Relaxed structures: LaPt2Zn2

In LaPt2Zn2, one Zn atom in 10 was replaced by Ni, Cd or Au. All runs used one cell of 25 atoms, in which the atoms and the lattice relaxed.

LaPt2Zn2 (I4/mmm), relaxed in r2SCAN:
{"group": "I4/mmm", "cell": {"a": 4.036, "c": 11.913}, "sites": [["La", "2a", 0, 0, 0], ["Pt", "4e", 0, 0, 0.3853], ["Zn", "4d", 0, 0.5, 0.25]]}

Ni substituting for Zn in LaPt2Zn2 (I4/mmm), 1 in 10, relaxed in r2SCAN:
{"group": "I-4", "cell": {"a": 9.063, "c": 11.71}, "sites": [["La", "2a", 0, 0, 0], ["La", "8g", 0.101, 0.7014, 0.4934], ["Ni", "2d", 0, 0.5, 0.75], ["Pt", "4e", 0, 0, 0.3829], ["Pt", "8g", 0.0929, 0.6916, 0.8917], ["Pt", "8g", 0.1062, 0.7049, 0.1219], ["Zn", "2c", 0, 0.5, 0.25], ["Zn", "8g", 0.094, 0.2129, 0.747], ["Zn", "8g", 0.1041, 0.1935, 0.2455]]}

Ni substituting for Zn in LaPt2Zn2 (I4/mmm), 1 in 10, relaxed in PBEsol:
{"group": "I-4", "cell": {"a": 8.939, "c": 11.735}, "sites": [["La", "2a", 0, 0, 0], ["La", "8g", 0.1011, 0.7015, 0.4915], ["Ni", "2d", 0, 0.5, 0.75], ["Pt", "4e", 0, 0, 0.3847], ["Pt", "8g", 0.0908, 0.6909, 0.8941], ["Pt", "8g", 0.1081, 0.7055, 0.1211], ["Zn", "2c", 0, 0.5, 0.25], ["Zn", "8g", 0.0937, 0.2146, 0.7461], ["Zn", "8g", 0.104, 0.1921, 0.2445]]}

Cd substituting for Zn in LaPt2Zn2 (I4/mmm), 1 in 10, relaxed in r2SCAN:
{"group": "I-4", "cell": {"a": 9.029, "c": 12.055}, "sites": [["Cd", "2d", 0, 0.5, 0.75], ["La", "2a", 0, 0, 0], ["La", "8g", 0.0986, 0.6994, 0.5013], ["Pt", "4e", 0, 0, 0.3866], ["Pt", "8g", 0.0973, 0.699, 0.1143], ["Pt", "8g", 0.1079, 0.7123, 0.8883], ["Zn", "2c", 0, 0.5, 0.25], ["Zn", "8g", 0.0981, 0.2024, 0.2531], ["Zn", "8g", 0.1007, 0.1958, 0.7505]]}

Cd substituting for Zn in LaPt2Zn2 (I4/mmm), 1 in 10, relaxed in PBEsol:
{"group": "I-4", "cell": {"a": 8.906, "c": 12.066}, "sites": [["Cd", "2d", 0, 0.5, 0.75], ["La", "2a", 0, 0, 0], ["La", "8g", 0.0981, 0.6991, 0.5042], ["Pt", "4e", 0, 0, 0.3882], ["Pt", "8g", 0.0944, 0.6986, 0.1114], ["Pt", "8g", 0.1102, 0.7133, 0.8884], ["Zn", "2c", 0, 0.5, 0.25], ["Zn", "8g", 0.0978, 0.2044, 0.2546], ["Zn", "8g", 0.1009, 0.1944, 0.7516]]}

Au substituting for Zn in LaPt2Zn2 (I4/mmm), 1 in 10, relaxed in r2SCAN:
{"group": "I-4", "cell": {"a": 9.035, "c": 11.978}, "sites": [["Au", "2d", 0, 0.5, 0.75], ["La", "2a", 0, 0, 0], ["La", "8g", 0.0983, 0.6978, 0.5042], ["Pt", "4e", 0, 0, 0.3859], ["Pt", "8g", 0.1009, 0.6985, 0.1157], ["Pt", "8g", 0.1097, 0.7154, 0.8903], ["Zn", "2c", 0, 0.5, 0.25], ["Zn", "8g", 0.0947, 0.2018, 0.252], ["Zn", "8g", 0.0981, 0.2023, 0.7499]]}

Au substituting for Zn in LaPt2Zn2 (I4/mmm), 1 in 10, relaxed in PBEsol:
{"group": "I-4", "cell": {"a": 8.889, "c": 12.045}, "sites": [["Au", "2d", 0, 0.5, 0.75], ["La", "2a", 0, 0, 0], ["La", "8g", 0.0975, 0.6972, 0.5075], ["Pt", "4e", 0, 0, 0.388], ["Pt", "8g", 0.0979, 0.6984, 0.1127], ["Pt", "8g", 0.1118, 0.716, 0.8907], ["Zn", "2c", 0, 0.5, 0.25], ["Zn", "8g", 0.0946, 0.2034, 0.2535], ["Zn", "8g", 0.0983, 0.201, 0.751]]}
